Relaxed structures: La6CdInC2

In La6CdInC2, every Cd atom was replaced by Mg, Zn or Hg. Each began in the structure of La6CdInC2, and the atoms and the lattice relaxed within its symmetry.

La6ZnInC2 (P4/mmm), held on the lattice of La6CdInC2, relaxed in PBEsol (VASP):
{"group": "P4/mmm", "cell": {"a": 5.165, "c": 10.309}, "sites": [["C", "2h", 0.5, 0.5, 0.2502], ["In", "1b", 0, 0, 0.5], ["La", "1c", 0.5, 0.5, 0], ["La", "1d", 0.5, 0.5, 0.5], ["La", "4i", 0, 0.5, 0.2471], ["Zn", "1a", 0, 0, 0]]}
